Relaxed structures: RuAs2

A uniaxial stress strained RuAs2 along [001]. Positive strain is tensile. The atoms and the rest of the lattice relaxed, so that the only stress is the imposed one.

RuAs2 (Pnnm), relaxed in r2SCAN (VASP):
{"group": "Pnnm", "cell": {"a": 5.436, "b": 6.202, "c": 3.001}, "sites": [["As", "4g", 0.1709, 0.3666, 0], ["Ru", "2a", 0, 0, 0]]}

RuAs2 (Pnnm), relaxed in LDA (GPAW):
{"group": "Pnnm", "cell": {"a": 5.395, "b": 6.127, "c": 2.949}, "sites": [["As", "4g", 0.1708, 0.3648, 0], ["Ru", "2a", 0, 0, 0]]}

RuAs2 (Pnnm), +1% uniaxial strain along [001], relaxed in r2SCAN (VASP):
{"group": "Pnnm", "cell": {"a": 5.418, "b": 6.201, "c": 3.031}, "sites": [["As", "4g", 0.1713, 0.3667, 0], ["Ru", "2a", 0, 0, 0]]}

RuAs2 (Pnnm), +1% uniaxial strain along [001], relaxed in PBEsol (VASP):
{"group": "Pnnm", "cell": {"a": 5.414, "b": 6.17, "c": 2.996}, "sites": [["As", "4g", 0.1713, 0.3648, 0], ["Ru", "2a", 0, 0, 0]]}

RuAs2 (Pnnm), +1% uniaxial strain along [001], relaxed in LDA (GPAW):
{"group": "Pnnm", "cell": {"a": 5.376, "b": 6.126, "c": 2.978}, "sites": [["As", "4g", 0.1713, 0.3649, 0], ["Ru", "2a", 0, 0, 0]]}

RuAs2 (Pnnm), +2% uniaxial strain along [001], relaxed in r2SCAN (VASP):
{"group": "Pnnm", "cell": {"a": 5.401, "b": 6.2, "c": 3.061}, "sites": [["As", "4g", 0.1717, 0.3668, 0], ["Ru", "2a", 0, 0, 0]]}

RuAs2 (Pnnm), +2% uniaxial strain along [001], relaxed in PBEsol (VASP):
{"group": "Pnnm", "cell": {"a": 5.397, "b": 6.169, "c": 3.026}, "sites": [["As", "4g", 0.1718, 0.3649, 0], ["Ru", "2a", 0, 0, 0]]}

RuAs2 (Pnnm), +2% uniaxial strain along [001], relaxed in LDA (GPAW):
{"group": "Pnnm", "cell": {"a": 5.359, "b": 6.125, "c": 3.008}, "sites": [["As", "4g", 0.1717, 0.365, 0], ["Ru", "2a", 0, 0, 0]]}

RuAs2 (Pnnm), +3% uniaxial strain along [001], relaxed in r2SCAN (VASP):
{"group": "Pnnm", "cell": {"a": 5.384, "b": 6.198, "c": 3.091}, "sites": [["As", "4g", 0.1722, 0.3668, 0], ["Ru", "2a", 0, 0, 0]]}

RuAs2 (Pnnm), +3% uniaxial strain along [001], relaxed in PBEsol (VASP):
{"group": "Pnnm", "cell": {"a": 5.379, "b": 6.168, "c": 3.055}, "sites": [["As", "4g", 0.1723, 0.365, 0], ["Ru", "2a", 0, 0, 0]]}

RuAs2 (Pnnm), +3% uniaxial strain along [001], relaxed in LDA (GPAW):
{"group": "Pnnm", "cell": {"a": 5.341, "b": 6.124, "c": 3.037}, "sites": [["As", "4g", 0.1722, 0.365, 0], ["Ru", "2a", 0, 0, 0]]}

RuAs2 (Pnnm), +3% uniaxial strain along [001], other dimensions held, relaxed in r2SCAN (VASP):
{"group": "Pnnm", "cell": {"a": 5.436, "b": 6.202, "c": 3.091}, "sites": [["As", "4g", 0.1727, 0.3671, 0], ["Ru", "2a", 0, 0, 0]]}

RuAs2 (Pnnm), +3% uniaxial strain along [001], other dimensions held, relaxed in PBEsol (VASP):
{"group": "Pnnm", "cell": {"a": 5.432, "b": 6.171, "c": 3.055}, "sites": [["As", "4g", 0.1729, 0.3653, 0], ["Ru", "2a", 0, 0, 0]]}

RuAs2 (Pnnm), +3% uniaxial strain along [001], other dimensions held, relaxed in LDA (GPAW):
{"group": "Pnnm", "cell": {"a": 5.394, "b": 6.128, "c": 3.037}, "sites": [["As", "4g", 0.1729, 0.3654, 0], ["Ru", "2a", 0, 0, 0]]}
